Relaxed structures: YScSi2O7

One point defect at a time was put into YScSi2O7: O vacancy (site 3 of 4); Si vacancy. The perfect cell has 33 atoms. Its lattice was held, and the atoms relaxed.

A neutral O vacancy (site 3 of 4) in YScSi2O7 (C2), 33-atom cell, relaxed in PBEsol (Quantum ESPRESSO):
{"group": "C2", "cell": {"a": 12.569, "b": 8.663, "c": 7.356, "beta": 94.39}, "sites": [["O", "4c", 0.001, 0.4901, 0.2182], ["O", "4c", 0.0181, 0.1829, 0.7575], ["O", "4c", 0.0445, 0.8365, 0.1846], ["O", "4c", 0.1131, 0.3367, 0.4968], ["O", "4c", 0.1518, 0.683, 0.9101], ["O", "4c", 0.1582, 0.995, 0.4543], ["O", "4c", 0.1639, 0.2904, 0.1645], ["O", "4c", 0.1681, 0.6916, 0.4427], ["O", "4c", 0.1723, 0.9914, 0.8864], ["O", "4c", 0.2252, 0.332, 0.8363], ["Sc", "2a", 0, 0.6486, 0], ["Sc", "4c", 0.1711, 0.1502, 0.6671], ["Si", "4c", 0.0618, 0.3305, 0.2861], ["Si", "4c", 0.084, 0.8385, 0.4046], ["Si", "4c", 0.2318, 0.8302, 0.9498], ["Y", "2a", 0, 0.0343, 0], ["Y", "4c", 0.172, 0.5325, 0.672]]}

A neutral Si vacancy in YScSi2O7 (C2), 33-atom cell, spin-polarized, relaxed in PBEsol (Quantum ESPRESSO):
32
Lattice="-5.6872 0 -4.666 -4.3461 4.3315 4.5395 4.3461 4.3315 -4.5395" pbc="T T T"
Si -3.345 4.406 -6.308
O -1.83 5.023 -6.258
O 0.624 4.432 -5.791
O -3.574 2.964 -5.472
O -4.047 5.683 -5.483
Y -2.206 6.78 -4.804
Sc -2.256 1.518 -4.674
Y -5.704 2.477 -4.579
O -4.461 0.539 -4.1
O -4.47 7.886 -4.072
O -1.131 2.954 -3.57
O -0.721 5.649 -3.533
O -5.245 4.307 -3.398
O 1.681 4.3 -3.138
Si -1.293 4.345 -2.723
O -2.866 4.765 -2.523
Si -4.389 4.399 -2.014
O -7.067 4.291 -1.434
O -0.616 4.207 -1.24
O -4.432 3.032 -1.123
O -4.817 5.708 -1.116
O -1.345 7.251 -1.092
O -1.478 1.264 -1.034
Sc -0.195 5.875 -0.09
Sc -3.307 1.618 -0.006
Y -3.391 7.029 0.011
O -2.033 2.921 1.032
O -1.945 5.618 0.96
O -6.164 4.281 1.126
Si -2.271 4.301 1.871
O -3.837 4.483 2.295
Si -5.441 4.291 2.583
